Relaxed structures: InVO4

A uniaxial stress strained InVO4 along [110]. Positive strain is tensile. Indices refer to the conventional cell of the ordered crystal (I41/a). The atoms and the rest of the lattice relaxed, so that the only stress is the imposed one.

InVO4 (I41/a), -1.5% uniaxial strain along [110], relaxed in PBEsol (VASP):
{"group": "C2/c", "cell": {"a": 6.832, "b": 10.934, "c": 4.864, "beta": 133.97}, "sites": [["In", "4e", 0, 0.3753, 0.25], ["O", "8f", 0.1584, 0.2056, 0.6519], ["O", "8f", 0.2423, 0.457, 0.8266], ["V", "4e", 0, 0.1209, 0.75]]}

InVO4 (I41/a), -0.75% uniaxial strain along [110], relaxed in PBEsol (VASP):
{"group": "C2/c", "cell": {"a": 6.884, "b": 10.917, "c": 4.884, "beta": 134.49}, "sites": [["In", "4e", 0, 0.3751, 0.25], ["O", "8f", 0.1594, 0.2061, 0.6524], ["O", "8f", 0.2424, 0.4568, 0.8294], ["V", "4e", 0, 0.123, 0.75]]}

InVO4 (I41/a), +0.75% uniaxial strain along [110], relaxed in PBEsol (VASP):
{"group": "C2/c", "cell": {"a": 6.904, "b": 10.874, "c": 4.898, "beta": 134.5}, "sites": [["In", "4e", 0, 0.1249, 0.25], ["O", "8f", 0.1587, 0.2937, 0.6519], ["O", "8f", 0.2426, 0.043, 0.8304], ["V", "4e", 0, 0.377, 0.75]]}

InVO4 (I41/a), +1.5% uniaxial strain along [110], relaxed in PBEsol (VASP):
{"group": "C2/c", "cell": {"a": 6.871, "b": 10.855, "c": 4.893, "beta": 133.99}, "sites": [["In", "4e", 0, 0.1247, 0.25], ["O", "8f", 0.1571, 0.2939, 0.6509], ["O", "8f", 0.2427, 0.0426, 0.8287], ["V", "4e", 0, 0.3789, 0.75]]}

InVO4 (I41/a), +1.5% uniaxial strain along [110], other dimensions held, relaxed in PBEsol (VASP):
{"group": "C2/c", "cell": {"a": 6.936, "b": 10.897, "c": 4.942, "beta": 134.57}, "sites": [["In", "4e", 0, 0.1246, 0.25], ["O", "8f", 0.1584, 0.294, 0.6517], ["O", "8f", 0.2428, 0.0433, 0.8328], ["V", "4e", 0, 0.3767, 0.75]]}
